Crystal record: Nb3Si5C6Ge2 (P3m1)

This crystal was derived from Sn3Si5C6Ge2 (P3m1; itself made from SiC by substitution) by replacing Sn by Nb.

VASP relaxed the cell in r2SCAN+rVV10, with PBE PAW potentials (C, Si, Ge_d, Nb_sv), a 520 eV cutoff, Gaussian smearing of 0.1 eV. That geometry also served for the hybrid HSE06 (VASP).

Computing times, on virtual CPUs of a shared Intel Xeon server
Method | k-points | One run
r2SCAN+rVV10 (VASP) | 11×11×1 | 4 min on 4 CPUs
r2SCAN-L (VASP) | 11×11×1 | 27 min on 2 CPUs
HSE06 (VASP) | 10×10×1 | 25 min on 16 CPUs
One run is the wall time to compute the 16-atom cell from scratch, at fixed geometry with those k-points, plus any analysis of its bands, orbitals and charges, which differs between methods. HSE06 (VASP) takes its exact exchange from every second k-point along each axis.

A machine-learned potential finds that this structure, once disturbed, distorts and gains at least 171 meV per atom. The formation energy's elemental references include diamond-cubic C. HSE06 tends to make a metal's bands too wide and its moments too large, so a GGA is often nearer to measurement. The density of states is a broadened average over interpolated bands, and can be 20% or more from the value at the Fermi level itself.

data_Nb3Si5C6Ge2
_symmetry_space_group_name_H-M 'P3m1'
_symmetry_Int_Tables_number 156
_cell_length_a 3.151
_cell_length_b 3.151
_cell_length_c 24.672
_cell_angle_alpha 90
_cell_angle_beta 90
_cell_angle_gamma 120
loop_
_atom_site_label
_atom_site_fract_x
_atom_site_fract_y
_atom_site_fract_z
C1 0.6667 0.3333 0.385
C2 0 0 0.2643
C3 0 0 0.9786
C4 0.6667 0.3333 0.8772
C5 0 0 0.7757
C6 0 0 0.4831
Si1 0.6667 0.3333 0.4624
Si2 0 0 0.0551
Si3 0.6667 0.3333 0.9539
Si4 0.3333 0.6667 0.7506
Si5 0 0 0.8521
Ge1 0.3333 0.6667 0.1193
Ge2 0.3333 0.6667 0.6537
Nb1 0.3333 0.6667 0.2249
Nb2 0 0 0.3465
Nb3 0 0 0.5696

Property | r2SCAN+rVV10 | HSE06
Formation energy (eV/atom) | 0.031 | n/a
Volume per atom (Å³) | 13.26 | n/a
Density of states within 0.4 eV of E_F (states/eV per atom) | 0.31 | 0.24

It has no band gap in r2SCAN+rVV10, and the states at the Fermi level are mainly Nb d. It has none in HSE06 either.

In r2SCAN+rVV10 it is unstable against its elements.